Relaxed structures: AgInSeTe

In AgInSeTe, one Te atom in 7 was replaced by S or As. All runs used one cell of 28 atoms, in which the atoms and the lattice relaxed.

S substituting for Te in AgInSeTe (R3m), 1 in 7, relaxed in r2SCAN:
{"group": "R3", "cell": {"a": 11.764, "c": 21.423}, "sites": [["Ag", "3a", 0, 0, 0.8577], ["Ag", "9b", 0.0508, 0.8118, 0.5233], ["Ag", "9b", 0.1608, 0.453, 0.8623], ["In", "3a", 0, 0, 0.3471], ["In", "9b", 0.047, 0.8103, 0.0165], ["In", "9b", 0.1407, 0.4281, 0.3511], ["S", "3a", 0, 0, 0.2337], ["Se", "3a", 0, 0, 0.7295], ["Se", "9b", 0.0468, 0.8111, 0.395], ["Se", "9b", 0.1455, 0.4319, 0.7318], ["Te", "9b", 0.0543, 0.8107, 0.8892], ["Te", "9b", 0.1406, 0.423, 0.2237]]}

S substituting for Te in AgInSeTe (R3m), 1 in 7, relaxed in PBEsol:
{"group": "R3", "cell": {"a": 11.67, "c": 21.123}, "sites": [["Ag", "3a", 0, 0, 0.1423], ["Ag", "9b", 0.0414, 0.2144, 0.8046], ["Ag", "9b", 0.1447, 0.7167, 0.1438], ["In", "3a", 0, 0, 0.6537], ["In", "9b", 0.0458, 0.2386, 0.3149], ["In", "9b", 0.1435, 0.7133, 0.6495], ["S", "3a", 0, 0, 0.7693], ["Se", "3a", 0, 0, 0.2689], ["Se", "9b", 0.0466, 0.2347, 0.9331], ["Se", "9b", 0.1446, 0.7133, 0.2706], ["Te", "9b", 0.0504, 0.2434, 0.4444], ["Te", "9b", 0.1438, 0.7207, 0.7788]]}

S substituting for Te in AgInSeTe (R3m), 1 in 7, relaxed in HSE06:
{"group": "R3", "cell": {"a": 11.752, "c": 21.582}, "sites": [["Ag", "3a", 0, 0, 0.1433], ["Ag", "9b", 0.0417, 0.214, 0.8043], ["Ag", "9b", 0.1456, 0.7182, 0.1438], ["In", "3a", 0, 0, 0.653], ["In", "9b", 0.0462, 0.2387, 0.3166], ["In", "9b", 0.1438, 0.7135, 0.6509], ["S", "3a", 0, 0, 0.7644], ["Se", "3a", 0, 0, 0.2709], ["Se", "9b", 0.0472, 0.2353, 0.9353], ["Se", "9b", 0.1444, 0.7136, 0.2718], ["Te", "9b", 0.0516, 0.2438, 0.4418], ["Te", "9b", 0.144, 0.7205, 0.7761]]}

S substituting for Te in AgInSeTe (R3m), 1 in 7, relaxed in HISS:
{"group": "R3", "cell": {"a": 11.668, "c": 21.553}, "sites": [["Ag", "3a", 0, 0, 0.5727], ["Ag", "9b", 0.0414, 0.213, 0.2345], ["Ag", "9b", 0.146, 0.7189, 0.5731], ["In", "3a", 0, 0, 0.081], ["In", "9b", 0.0463, 0.2387, 0.745], ["In", "9b", 0.1436, 0.7136, 0.0795], ["S", "3a", 0, 0, 0.1913], ["Se", "3a", 0, 0, 0.6996], ["Se", "9b", 0.0473, 0.2353, 0.3643], ["Se", "9b", 0.1444, 0.7137, 0.7005], ["Te", "9b", 0.0521, 0.2443, 0.8692], ["Te", "9b", 0.1442, 0.7209, 0.2036]]}

As substituting for Te in AgInSeTe (R3m), 1 in 7, relaxed in r2SCAN:
{"group": "R3", "cell": {"a": 11.752, "c": 21.605}, "sites": [["Ag", "3a", 0, 0, 0.5734], ["Ag", "9b", 0.0433, 0.2236, 0.2329], ["Ag", "9b", 0.1434, 0.7188, 0.5728], ["As", "3a", 0, 0, 0.2068], ["In", "3a", 0, 0, 0.0886], ["In", "9b", 0.0488, 0.2398, 0.744], ["In", "9b", 0.1418, 0.7127, 0.076], ["Se", "3a", 0, 0, 0.6992], ["Se", "9b", 0.0469, 0.2382, 0.3632], ["Se", "9b", 0.1437, 0.7141, 0.6992], ["Te", "9b", 0.0512, 0.2402, 0.8709], ["Te", "9b", 0.1451, 0.7189, 0.2029]]}

As substituting for Te in AgInSeTe (R3m), 1 in 7, relaxed in PBEsol:
{"group": "R3", "cell": {"a": 11.658, "c": 21.328}, "sites": [["Ag", "3a", 0, 0, 0.8554], ["Ag", "9b", 0.0521, 0.8105, 0.5225], ["Ag", "9b", 0.1526, 0.4422, 0.8608], ["As", "3a", 0, 0, 0.2199], ["In", "3a", 0, 0, 0.3401], ["In", "9b", 0.0464, 0.8084, 0.0197], ["In", "9b", 0.1423, 0.4267, 0.3518], ["Se", "3a", 0, 0, 0.7309], ["Se", "9b", 0.0472, 0.8111, 0.3975], ["Se", "9b", 0.1424, 0.4286, 0.7335], ["Te", "9b", 0.0522, 0.8114, 0.8909], ["Te", "9b", 0.1442, 0.426, 0.2232]]}

As substituting for Te in AgInSeTe (R3m), 1 in 7, relaxed in HSE06:
{"group": "R3", "cell": {"a": 11.74, "c": 21.753}, "sites": [["Ag", "3a", 0, 0, 0.712], ["Ag", "9b", 0.0518, 0.81, 0.3789], ["Ag", "9b", 0.152, 0.4416, 0.7198], ["As", "3a", 0, 0, 0.0793], ["In", "3a", 0, 0, 0.1961], ["In", "9b", 0.0452, 0.8081, 0.8757], ["In", "9b", 0.1426, 0.427, 0.2078], ["Se", "3a", 0, 0, 0.5864], ["Se", "9b", 0.0475, 0.8094, 0.2528], ["Se", "9b", 0.1416, 0.4285, 0.5888], ["Te", "9b", 0.0514, 0.8115, 0.7507], ["Te", "9b", 0.1446, 0.4272, 0.0829]]}

As substituting for Te in AgInSeTe (R3m), 1 in 7, relaxed in HISS:
{"group": "R3", "cell": {"a": 11.659, "c": 21.704}, "sites": [["Ag", "3a", 0, 0, 0.1458], ["Ag", "9b", 0.0438, 0.225, 0.8052], ["Ag", "9b", 0.1434, 0.7186, 0.1457], ["As", "3a", 0, 0, 0.7764], ["In", "3a", 0, 0, 0.6605], ["In", "9b", 0.0488, 0.2395, 0.3159], ["In", "9b", 0.1414, 0.7119, 0.648], ["Se", "3a", 0, 0, 0.271], ["Se", "9b", 0.0465, 0.2382, 0.9354], ["Se", "9b", 0.1428, 0.7144, 0.2712], ["Te", "9b", 0.0509, 0.2396, 0.4399], ["Te", "9b", 0.1449, 0.718, 0.7721]]}
